Relaxed structures: Hf4SiN3

One point defect at a time was put into Hf4SiN3: Hf vacancy (6-fold site); Si interstitial; C interstitial. The perfect cell has 48 atoms. Its lattice was held, and the atoms relaxed.

Hf4SiN3 (P63/mmc), relaxed in PBEsol:
{"group": "P6_3/mmc", "cell": {"a": 3.188, "c": 23.573}, "sites": [["Hf", "4e", 0, 0, 0.1637], ["Hf", "4f", "1/3", "2/3", 0.556], ["N", "2a", 0, 0, 0], ["N", "4f", "1/3", "2/3", 0.1096], ["Si", "2d", "1/3", "2/3", 0.75]]}

Hf4SiN3 (P63/mmc), relaxed in r2SCAN+SOC:
{"group": "P6_3/mmc", "cell": {"a": 3.205, "c": 23.677}, "sites": [["Hf", "4e", 0, 0, 0.1641], ["Hf", "4f", "1/3", "2/3", 0.0564], ["N", "2a", 0, 0, 0], ["N", "4f", "1/3", "2/3", 0.6092], ["Si", "2c", "1/3", "2/3", 0.25]]}

A neutral Hf vacancy (6-fold site) in Hf4SiN3 (P63/mmc), 48-atom cell, relaxed in r2SCAN:
{"group": "P31m", "cell": {"a": 5.555, "c": 23.688}, "sites": [["Hf", "1a", 0, 0, 0.5565], ["Hf", "2b", "1/3", "2/3", 0.5567], ["Hf", "2b", "1/3", "2/3", 0.9431], ["Hf", "3c", 0, 0.3211, 0.8377], ["Hf", "3c", 0, 0.3331, 0.3361], ["Hf", "3c", 0, 0.3335, 0.6641], ["Hf", "3c", 0, 0.3335, 0.1636], ["Hf", "3c", 0, 0.6666, 0.4435], ["Hf", "3c", 0, 0.6744, 0.0535], ["N", "1a", 0, 0, 0.1082], ["N", "1a", 0, 0, 0.3911], ["N", "2b", "1/3", "2/3", 0.1072], ["N", "2b", "1/3", "2/3", 0.3911], ["N", "3c", 0, 0.3339, 0.5001], ["N", "3c", 0, 0.3488, 0.0024], ["N", "3c", 0, 0.6514, 0.89], ["N", "3c", 0, 0.6671, 0.6092], ["Si", "1a", 0, 0, 0.7506], ["Si", "2b", "1/3", "2/3", 0.7518], ["Si", "3c", 0, 0.665, 0.2497]]}

A neutral Hf vacancy (6-fold site) in Hf4SiN3 (P63/mmc), 48-atom cell, relaxed in PBEsol:
{"group": "P31m", "cell": {"a": 5.521, "c": 23.573}, "sites": [["Hf", "1a", 0, 0, 0.5563], ["Hf", "2b", "1/3", "2/3", 0.5565], ["Hf", "2b", "1/3", "2/3", 0.9435], ["Hf", "3c", 0, 0.3218, 0.8383], ["Hf", "3c", 0, 0.3332, 0.3366], ["Hf", "3c", 0, 0.3336, 0.6637], ["Hf", "3c", 0, 0.3336, 0.163], ["Hf", "3c", 0, 0.6667, 0.4439], ["Hf", "3c", 0, 0.6749, 0.0532], ["N", "1a", 0, 0, 0.1087], ["N", "1a", 0, 0, 0.3907], ["N", "2b", "1/3", "2/3", 0.1075], ["N", "2b", "1/3", "2/3", 0.3906], ["N", "3c", 0, 0.3338, 0.5002], ["N", "3c", 0, 0.3464, 0.0019], ["N", "3c", 0, 0.6547, 0.8898], ["N", "3c", 0, 0.6672, 0.6098], ["Si", "1a", 0, 0, 0.7506], ["Si", "2b", "1/3", "2/3", 0.7518], ["Si", "3c", 0, 0.6657, 0.2496]]}

A neutral Si interstitial in Hf4SiN3 (P63/mmc), 48-atom cell, relaxed in r2SCAN:
{"group": "Amm2", "cell": {"a": 23.688, "b": 9.621, "c": 5.555}, "sites": [["Hf", "4c", 0.0848, 0, 0.3406], ["Hf", "4c", 0.1917, 0, 0.0082], ["Hf", "4c", 0.3043, 0, 0.6747], ["Hf", "4c", 0.4111, 0, 0.344], ["Hf", "8f", 0.0848, 0.1668, 0.8405], ["Hf", "8f", 0.1919, 0.1667, 0.5092], ["Hf", "8f", 0.3033, 0.1666, 0.175], ["Hf", "8f", 0.4114, 0.1731, 0.8476], ["N", "4c", 0.1396, 0, 0.6747], ["N", "4c", 0.2476, 0, 0.3425], ["N", "4c", 0.357, 0, 0.0058], ["N", "8f", 0.1396, 0.1668, 0.1749], ["N", "8f", 0.248, 0.1662, 0.8417], ["N", "8f", 0.3552, 0.1669, 0.511], ["Si", "2a", 0, 0, 0.0069], ["Si", "4d", 0, 0.1661, 0.5095], ["Si", "4e", 0.5, 0.1284, 0.5603], ["Si", "4e", 0.5, 0.1287, 0.1314]]}

A neutral Si interstitial in Hf4SiN3 (P63/mmc), 48-atom cell, relaxed in PBEsol:
{"group": "Amm2", "cell": {"a": 23.573, "b": 9.563, "c": 5.521}, "sites": [["Hf", "4c", 0.0895, 0, 0.3279], ["Hf", "4c", 0.1962, 0, 0.9966], ["Hf", "4c", 0.3079, 0, 0.6631], ["Hf", "4c", 0.4146, 0, 0.3304], ["Hf", "8f", 0.0895, 0.1727, 0.8242], ["Hf", "8f", 0.197, 0.1665, 0.496], ["Hf", "8f", 0.3077, 0.1667, 0.1621], ["Hf", "8f", 0.4147, 0.1667, 0.8307], ["N", "4c", 0.1424, 0, 0.6662], ["N", "4c", 0.2525, 0, 0.3289], ["N", "4c", 0.3608, 0, 0.9965], ["N", "8f", 0.1442, 0.1668, 0.1602], ["N", "8f", 0.2522, 0.1664, 0.8295], ["N", "8f", 0.3609, 0.1668, 0.4963], ["Si", "2b", 0.5, 0, 0.663], ["Si", "4d", 0, 0.1273, 0.1083], ["Si", "4d", 0, 0.1284, 0.5415], ["Si", "4e", 0.5, 0.1665, 0.1624]]}

A neutral C interstitial in Hf4SiN3 (P63/mmc), 48-atom cell, relaxed in r2SCAN:
{"group": "P-62m", "cell": {"a": 5.555, "c": 23.688}, "sites": [["C", "1a", 0, 0, 0], ["Hf", "2e", 0, 0, 0.0889], ["Hf", "2e", 0, 0, 0.4146], ["Hf", "4h", "1/3", "2/3", 0.0884], ["Hf", "4h", "1/3", "2/3", 0.4148], ["Hf", "6i", 0, 0.3339, 0.1955], ["Hf", "6i", 0, 0.6654, 0.3082], ["N", "2e", 0, 0, 0.252], ["N", "4h", "1/3", "2/3", 0.2514], ["N", "6i", 0, 0.3331, 0.3601], ["N", "6i", 0, 0.6667, 0.1439], ["Si", "3f", 0, 0.3437, 0], ["Si", "3g", 0, 0.6653, 0.5]]}

A neutral C interstitial in Hf4SiN3 (P63/mmc), 48-atom cell, relaxed in PBEsol:
{"group": "P-62m", "cell": {"a": 5.521, "c": 23.573}, "sites": [["C", "1a", 0, 0, 0], ["Hf", "2e", 0, 0, 0.0893], ["Hf", "2e", 0, 0, 0.4141], ["Hf", "4h", "1/3", "2/3", 0.089], ["Hf", "4h", "1/3", "2/3", 0.4141], ["Hf", "6i", 0, 0.3336, 0.1957], ["Hf", "6i", 0, 0.6656, 0.3077], ["N", "2e", 0, 0, 0.252], ["N", "4h", "1/3", "2/3", 0.2514], ["N", "6i", 0, 0.333, 0.3605], ["N", "6i", 0, 0.6664, 0.1433], ["Si", "3f", 0, 0.3453, 0], ["Si", "3g", 0, 0.6645, 0.5]]}

A neutral C interstitial in Hf4SiN3 (P63/mmc), 48-atom cell, relaxed in r2SCAN+SOC:
{"group": "P-62m", "cell": {"a": 5.551, "c": 23.677}, "sites": [["C", "1a", 0, 0, 0], ["Hf", "2e", 0, 0, 0.0889], ["Hf", "2e", 0, 0, 0.4146], ["Hf", "4h", "1/3", "2/3", 0.0884], ["Hf", "4h", "1/3", "2/3", 0.4148], ["Hf", "6i", 0, 0.3339, 0.1954], ["Hf", "6i", 0, 0.6655, 0.3082], ["N", "2e", 0, 0, 0.252], ["N", "4h", "1/3", "2/3", 0.2514], ["N", "6i", 0, 0.3331, 0.3602], ["N", "6i", 0, 0.6666, 0.1439], ["Si", "3f", 0, 0.3439, 0], ["Si", "3g", 0, 0.6656, 0.5]]}
